Relaxed structures: In4Al2P3Sb3

A uniaxial stress strained In4Al2P3Sb3 along [11-20]. Positive strain is tensile. Indices refer to the conventional cell of the ordered crystal (P3m1). The atoms and the rest of the lattice relaxed, so that the only stress is the imposed one.

In4Al2P3Sb3 (P3m1), relaxed in r2SCAN+D3(BJ) (our DFT code):
{"group": "P3m1", "cell": {"a": 4.294, "c": 21.061}, "sites": [["Al", "1a", 0, 0, 0.508], ["Al", "1b", "1/3", "2/3", 0.6777], ["In", "1a", 0, 0, 0.9849], ["In", "1b", "1/3", "2/3", 0.1732], ["In", "1c", "2/3", "1/3", 0.3309], ["In", "1c", "2/3", "1/3", 0.8266], ["P", "1b", "1/3", "2/3", 0.2936], ["P", "1b", "1/3", "2/3", 0.7895], ["P", "1c", "2/3", "1/3", 0.9479], ["Sb", "1a", 0, 0, 0.1184], ["Sb", "1a", 0, 0, 0.6341], ["Sb", "1c", "2/3", "1/3", 0.465]]}

In4Al2P3Sb3 (P3m1), relaxed in mBEEF (VASP):
{"group": "P3m1", "cell": {"a": 4.314, "c": 21.153}, "sites": [["Al", "1a", 0, 0, 0.508], ["Al", "1b", "1/3", "2/3", 0.6777], ["In", "1a", 0, 0, 0.9854], ["In", "1b", "1/3", "2/3", 0.173], ["In", "1c", "2/3", "1/3", 0.3312], ["In", "1c", "2/3", "1/3", 0.8264], ["P", "1b", "1/3", "2/3", 0.2934], ["P", "1b", "1/3", "2/3", 0.7891], ["P", "1c", "2/3", "1/3", 0.9478], ["Sb", "1a", 0, 0, 0.119], ["Sb", "1a", 0, 0, 0.6341], ["Sb", "1c", "2/3", "1/3", 0.4651]]}

In4Al2P3Sb3 (P3m1), -1.6% uniaxial strain along [11-20], relaxed in r2SCAN (our DFT code):
{"group": "Cm", "cell": {"a": 7.521, "b": 4.247, "c": 21.222, "beta": 90.42}, "sites": [["Al", "2a", 0.001, 0, 0.4918], ["Al", "2a", 0.1672, 0.5, 0.3221], ["In", "2a", 0.0006, 0, 0.015], ["In", "2a", 0.1692, 0.5, 0.8265], ["In", "2a", 0.3338, 0, 0.1732], ["In", "2a", 0.3338, 0, 0.6688], ["P", "2a", 0.1655, 0.5, 0.2107], ["P", "2a", 0.1655, 0.5, 0.7066], ["P", "2a", 0.3324, 0, 0.0523], ["Sb", "2a", 0.3326, 0, 0.5352], ["Sb", "2a", 0.4988, 0.5, 0.366], ["Sb", "2a", 0.4994, 0.5, 0.8818]]}

In4Al2P3Sb3 (P3m1), -1.6% uniaxial strain along [11-20], relaxed in PBEsol (our DFT code):
{"group": "Cm", "cell": {"a": 7.488, "b": 4.227, "c": 21.129, "beta": 90.43}, "sites": [["Al", "2a", 0.001, 0, 0.4919], ["Al", "2a", 0.1673, 0.5, 0.3219], ["In", "2a", 0.0008, 0, 0.015], ["In", "2a", 0.1692, 0.5, 0.8265], ["In", "2a", 0.3337, 0, 0.6691], ["In", "2a", 0.3339, 0, 0.173], ["P", "2a", 0.1653, 0.5, 0.7067], ["P", "2a", 0.1655, 0.5, 0.2102], ["P", "2a", 0.3326, 0, 0.0521], ["Sb", "2a", 0.3325, 0, 0.5356], ["Sb", "2a", 0.4988, 0.5, 0.366], ["Sb", "2a", 0.4993, 0.5, 0.8819]]}

In4Al2P3Sb3 (P3m1), -1.6% uniaxial strain along [11-20], relaxed in r2SCAN+D3(BJ) (our DFT code):
{"group": "Cm", "cell": {"a": 7.485, "b": 4.226, "c": 21.122, "beta": 90.43}, "sites": [["Al", "2a", 0.001, 0, 0.4918], ["Al", "2a", 0.1672, 0.5, 0.3221], ["In", "2a", 0.0007, 0, 0.015], ["In", "2a", 0.1693, 0.5, 0.8264], ["In", "2a", 0.3338, 0, 0.6688], ["In", "2a", 0.3339, 0, 0.1732], ["P", "2a", 0.1654, 0.5, 0.7065], ["P", "2a", 0.1655, 0.5, 0.2106], ["P", "2a", 0.3324, 0, 0.0523], ["Sb", "2a", 0.3326, 0, 0.5352], ["Sb", "2a", 0.4988, 0.5, 0.3661], ["Sb", "2a", 0.4995, 0.5, 0.8819]]}

In4Al2P3Sb3 (P3m1), -0.8% uniaxial strain along [11-20], relaxed in r2SCAN (our DFT code):
{"group": "Cm", "cell": {"a": 7.501, "b": 4.281, "c": 21.191, "beta": 90.22}, "sites": [["Al", "2a", 0.0005, 0, 0.4919], ["Al", "2a", 0.1669, 0.5, 0.3222], ["In", "2a", 0.0002, 0, 0.0151], ["In", "2a", 0.1685, 0.5, 0.8266], ["In", "2a", 0.3335, 0, 0.1733], ["In", "2a", 0.3336, 0, 0.6689], ["P", "2a", 0.166, 0.5, 0.7065], ["P", "2a", 0.166, 0.5, 0.2106], ["P", "2a", 0.3328, 0, 0.0522], ["Sb", "2a", 0.333, 0, 0.535], ["Sb", "2a", 0.4994, 0.5, 0.3659], ["Sb", "2a", 0.4996, 0.5, 0.8816]]}

In4Al2P3Sb3 (P3m1), -0.8% uniaxial strain along [11-20], relaxed in PBEsol (our DFT code):
{"group": "Cm", "cell": {"a": 7.468, "b": 4.261, "c": 21.097, "beta": 90.23}, "sites": [["Al", "2a", 0.0005, 0, 0.492], ["Al", "2a", 0.167, 0.5, 0.322], ["In", "2a", 0.0003, 0, 0.0151], ["In", "2a", 0.1684, 0.5, 0.8266], ["In", "2a", 0.3335, 0, 0.6693], ["In", "2a", 0.3336, 0, 0.1731], ["P", "2a", 0.1659, 0.5, 0.7066], ["P", "2a", 0.1661, 0.5, 0.2101], ["P", "2a", 0.3329, 0, 0.052], ["Sb", "2a", 0.3329, 0, 0.5355], ["Sb", "2a", 0.4994, 0.5, 0.3659], ["Sb", "2a", 0.4996, 0.5, 0.8818]]}

In4Al2P3Sb3 (P3m1), -0.8% uniaxial strain along [11-20], relaxed in r2SCAN+D3(BJ) (our DFT code):
{"group": "Cm", "cell": {"a": 7.465, "b": 4.26, "c": 21.091, "beta": 90.23}, "sites": [["Al", "2a", 0.0005, 0, 0.4919], ["Al", "2a", 0.1669, 0.5, 0.3222], ["In", "2a", 0.0002, 0, 0.0151], ["In", "2a", 0.1685, 0.5, 0.8265], ["In", "2a", 0.3336, 0, 0.1733], ["In", "2a", 0.3336, 0, 0.6689], ["P", "2a", 0.166, 0.5, 0.7064], ["P", "2a", 0.166, 0.5, 0.2105], ["P", "2a", 0.3328, 0, 0.0522], ["Sb", "2a", 0.3329, 0, 0.5351], ["Sb", "2a", 0.4993, 0.5, 0.366], ["Sb", "2a", 0.4997, 0.5, 0.8818]]}

In4Al2P3Sb3 (P3m1), -0.8% uniaxial strain along [11-20], relaxed in mBEEF (VASP):
{"group": "Cm", "cell": {"a": 7.498, "b": 4.28, "c": 21.177, "beta": 90.13}, "sites": [["Al", "2a", 0.1647, 0.5, 0.3222], ["Al", "2a", 0.495, 0.5, 0.4919], ["In", "2a", 0.006, 0, 0.0148], ["In", "2a", 0.1717, 0.5, 0.8271], ["In", "2a", 0.3289, 0, 0.6685], ["In", "2a", 0.338, 0, 0.1733], ["P", "2a", 0.162, 0.5, 0.7068], ["P", "2a", 0.1693, 0.5, 0.2109], ["P", "2a", 0.3379, 0, 0.0522], ["Sb", "2a", 0.0026, 0, 0.8814], ["Sb", "2a", 0.3274, 0, 0.5349], ["Sb", "2a", 0.4966, 0.5, 0.366]]}

In4Al2P3Sb3 (P3m1), +0.8% uniaxial strain along [11-20], relaxed in r2SCAN (our DFT code):
{"group": "Cm", "cell": {"a": 7.449, "b": 4.35, "c": 21.139, "beta": 90.23}, "sites": [["Al", "2a", 0.0005, 0, 0.492], ["Al", "2a", 0.3336, 0, 0.3223], ["In", "2a", 0.0002, 0, 0.0152], ["In", "2a", 0.1669, 0.5, 0.1735], ["In", "2a", 0.167, 0.5, 0.6691], ["In", "2a", 0.3349, 0, 0.8269], ["P", "2a", 0.1662, 0.5, 0.0521], ["P", "2a", 0.3327, 0, 0.2105], ["P", "2a", 0.3328, 0, 0.7064], ["Sb", "2a", 0.1663, 0.5, 0.5349], ["Sb", "2a", 0.4994, 0.5, 0.8814], ["Sb", "2a", 0.4994, 0.5, 0.3657]]}

In4Al2P3Sb3 (P3m1), +0.8% uniaxial strain along [11-20], relaxed in PBEsol (our DFT code):
{"group": "Cm", "cell": {"a": 7.413, "b": 4.33, "c": 21.043, "beta": 90.24}, "sites": [["Al", "2a", 0.0005, 0, 0.4922], ["Al", "2a", 0.3336, 0, 0.3221], ["In", "2a", 0.0002, 0, 0.0153], ["In", "2a", 0.1669, 0.5, 0.6695], ["In", "2a", 0.1669, 0.5, 0.1733], ["In", "2a", 0.3352, 0, 0.8269], ["P", "2a", 0.1661, 0.5, 0.0519], ["P", "2a", 0.3326, 0, 0.7065], ["P", "2a", 0.3327, 0, 0.2099], ["Sb", "2a", 0.1663, 0.5, 0.5353], ["Sb", "2a", 0.4994, 0.5, 0.3657], ["Sb", "2a", 0.4996, 0.5, 0.8816]]}

In4Al2P3Sb3 (P3m1), +0.8% uniaxial strain along [11-20], relaxed in r2SCAN+D3(BJ) (our DFT code):
{"group": "Cm", "cell": {"a": 7.411, "b": 4.329, "c": 21.039, "beta": 90.23}, "sites": [["Al", "2a", 0.0006, 0, 0.4921], ["Al", "2a", 0.3337, 0, 0.3223], ["In", "2a", 0.0004, 0, 0.0153], ["In", "2a", 0.167, 0.5, 0.1735], ["In", "2a", 0.1671, 0.5, 0.6691], ["In", "2a", 0.3346, 0, 0.8268], ["P", "2a", 0.1663, 0.5, 0.052], ["P", "2a", 0.3328, 0, 0.2104], ["P", "2a", 0.3328, 0, 0.7063], ["Sb", "2a", 0.1663, 0.5, 0.5349], ["Sb", "2a", 0.499, 0.5, 0.8815], ["Sb", "2a", 0.4994, 0.5, 0.3658]]}

In4Al2P3Sb3 (P3m1), +0.8% uniaxial strain along [11-20], relaxed in mBEEF (VASP):
{"group": "Cm", "cell": {"a": 7.449, "b": 4.349, "c": 21.126, "beta": 90.24}, "sites": [["Al", "2a", 0.0003, 0, 0.4922], ["Al", "2a", 0.3313, 0, 0.3223], ["In", "2a", 0.0024, 0, 0.0148], ["In", "2a", 0.1614, 0.5, 0.1733], ["In", "2a", 0.1698, 0.5, 0.669], ["In", "2a", 0.3379, 0, 0.8274], ["P", "2a", 0.1676, 0.5, 0.0519], ["P", "2a", 0.3279, 0, 0.2107], ["P", "2a", 0.3355, 0, 0.7067], ["Sb", "2a", 0.0023, 0, 0.881], ["Sb", "2a", 0.1664, 0.5, 0.5349], ["Sb", "2a", 0.4974, 0.5, 0.3659]]}

In4Al2P3Sb3 (P3m1), +1.6% uniaxial strain along [11-20], relaxed in r2SCAN (our DFT code):
{"group": "Cm", "cell": {"a": 7.428, "b": 4.385, "c": 21.108, "beta": 90.45}, "sites": [["Al", "2a", 0.0011, 0, 0.4921], ["Al", "2a", 0.3339, 0, 0.3224], ["In", "2a", 0.0006, 0, 0.0153], ["In", "2a", 0.1671, 0.5, 0.1736], ["In", "2a", 0.1673, 0.5, 0.6692], ["In", "2a", 0.3356, 0, 0.827], ["P", "2a", 0.1658, 0.5, 0.0519], ["P", "2a", 0.3322, 0, 0.2104], ["P", "2a", 0.3324, 0, 0.7064], ["Sb", "2a", 0.166, 0.5, 0.5347], ["Sb", "2a", 0.4989, 0.5, 0.3656], ["Sb", "2a", 0.499, 0.5, 0.8812]]}

In4Al2P3Sb3 (P3m1), +1.6% uniaxial strain along [11-20], relaxed in PBEsol (our DFT code):
{"group": "Cm", "cell": {"a": 7.392, "b": 4.364, "c": 21.011, "beta": 90.46}, "sites": [["Al", "2a", 0.0011, 0, 0.4923], ["Al", "2a", 0.334, 0, 0.3222], ["In", "2a", 0.0006, 0, 0.0154], ["In", "2a", 0.1671, 0.5, 0.6696], ["In", "2a", 0.1672, 0.5, 0.1734], ["In", "2a", 0.3359, 0, 0.827], ["P", "2a", 0.1657, 0.5, 0.0518], ["P", "2a", 0.3321, 0, 0.7064], ["P", "2a", 0.3322, 0, 0.2099], ["Sb", "2a", 0.166, 0.5, 0.5352], ["Sb", "2a", 0.4989, 0.5, 0.3656], ["Sb", "2a", 0.4993, 0.5, 0.8814]]}

In4Al2P3Sb3 (P3m1), +1.6% uniaxial strain along [11-20], relaxed in r2SCAN+D3(BJ) (our DFT code):
{"group": "Cm", "cell": {"a": 7.391, "b": 4.363, "c": 21.007, "beta": 90.46}, "sites": [["Al", "2a", 0.0011, 0, 0.4922], ["Al", "2a", 0.334, 0, 0.3224], ["In", "2a", 0.0007, 0, 0.0154], ["In", "2a", 0.1673, 0.5, 0.1736], ["In", "2a", 0.1673, 0.5, 0.6692], ["In", "2a", 0.3354, 0, 0.8269], ["P", "2a", 0.1658, 0.5, 0.0519], ["P", "2a", 0.3323, 0, 0.2103], ["P", "2a", 0.3323, 0, 0.7062], ["Sb", "2a", 0.166, 0.5, 0.5348], ["Sb", "2a", 0.4989, 0.5, 0.8814], ["Sb", "2a", 0.4989, 0.5, 0.3656]]}

In4Al2P3Sb3 (P3m1), +1.6% uniaxial strain along [11-20], relaxed in mBEEF (VASP):
{"group": "Cm", "cell": {"a": 7.432, "b": 4.384, "c": 21.089, "beta": 90.36}, "sites": [["Al", "2a", 0.3317, 0, 0.3225], ["Al", "2a", 0.4979, 0.5, 0.4922], ["In", "2a", 0.0023, 0, 0.0148], ["In", "2a", 0.1684, 0.5, 0.1738], ["In", "2a", 0.1686, 0.5, 0.6691], ["In", "2a", 0.3372, 0, 0.8273], ["P", "2a", 0.1673, 0.5, 0.052], ["P", "2a", 0.333, 0, 0.2107], ["P", "2a", 0.3335, 0, 0.7065], ["Sb", "2a", 0.0005, 0, 0.8807], ["Sb", "2a", 0.163, 0.5, 0.5347], ["Sb", "2a", 0.4966, 0.5, 0.3657]]}

In4Al2P3Sb3 (P3m1), +1.6% uniaxial strain along [11-20], other dimensions held, relaxed in r2SCAN (our DFT code):
{"group": "Cm", "cell": {"a": 7.475, "b": 4.385, "c": 21.166, "beta": 90.0}, "sites": [["Al", "2a", 0.0005, 0, 0.5079], ["Al", "2a", 0.3336, 0, 0.6776], ["In", "2a", 0.0013, 0, 0.9847], ["In", "2a", 0.1673, 0.5, 0.3307], ["In", "2a", 0.1675, 0.5, 0.8265], ["In", "2a", 0.335, 0, 0.1729], ["P", "2a", 0.1666, 0.5, 0.948], ["P", "2a", 0.3325, 0, 0.2935], ["P", "2a", 0.3328, 0, 0.7895], ["Sb", "2a", 0.1656, 0.5, 0.4653], ["Sb", "2a", 0.4985, 0.5, 0.1189], ["Sb", "2a", 0.4987, 0.5, 0.6344]]}

In4Al2P3Sb3 (P3m1), +1.6% uniaxial strain along [11-20], other dimensions held, relaxed in PBEsol (our DFT code):
{"group": "Cm", "cell": {"a": 7.44, "b": 4.364, "c": 21.071, "beta": 90.0}, "sites": [["Al", "2a", 0.0006, 0, 0.5078], ["Al", "2a", 0.3336, 0, 0.6778], ["In", "2a", 0.0013, 0, 0.9847], ["In", "2a", 0.1673, 0.5, 0.3304], ["In", "2a", 0.1675, 0.5, 0.8266], ["In", "2a", 0.3353, 0, 0.1729], ["P", "2a", 0.1665, 0.5, 0.9482], ["P", "2a", 0.3324, 0, 0.2935], ["P", "2a", 0.3327, 0, 0.7901], ["Sb", "2a", 0.1656, 0.5, 0.4649], ["Sb", "2a", 0.4986, 0.5, 0.6345], ["Sb", "2a", 0.4987, 0.5, 0.1187]]}

In4Al2P3Sb3 (P3m1), +1.6% uniaxial strain along [11-20], other dimensions held, relaxed in r2SCAN+D3(BJ) (our DFT code):
{"group": "Cm", "cell": {"a": 7.438, "b": 4.363, "c": 21.061, "beta": 90.0}, "sites": [["Al", "2a", 0.0005, 0, 0.5078], ["Al", "2a", 0.3337, 0, 0.6776], ["In", "2a", 0.0014, 0, 0.9846], ["In", "2a", 0.1673, 0.5, 0.3307], ["In", "2a", 0.1677, 0.5, 0.8264], ["In", "2a", 0.3348, 0, 0.173], ["P", "2a", 0.1667, 0.5, 0.9481], ["P", "2a", 0.3325, 0, 0.2937], ["P", "2a", 0.3329, 0, 0.7897], ["Sb", "2a", 0.1656, 0.5, 0.4652], ["Sb", "2a", 0.4983, 0.5, 0.1187], ["Sb", "2a", 0.4987, 0.5, 0.6344]]}

In4Al2P3Sb3 (P3m1), +1.6% uniaxial strain along [11-20], other dimensions held, relaxed in mBEEF (VASP):
{"group": "Cm", "cell": {"a": 7.473, "b": 4.384, "c": 21.152, "beta": 90.0}, "sites": [["Al", "2a", 0.331, 0, 0.6776], ["Al", "2a", 0.4971, 0.5, 0.5078], ["In", "2a", 0.0031, 0, 0.9853], ["In", "2a", 0.1691, 0.5, 0.8263], ["In", "2a", 0.1694, 0.5, 0.3309], ["In", "2a", 0.3362, 0, 0.1726], ["P", "2a", 0.1681, 0.5, 0.948], ["P", "2a", 0.3336, 0, 0.7892], ["P", "2a", 0.3344, 0, 0.2934], ["Sb", "2a", 0.1624, 0.5, 0.4654], ["Sb", "2a", 0.496, 0.5, 0.6343], ["Sb", "2a", 0.4996, 0.5, 0.1193]]}
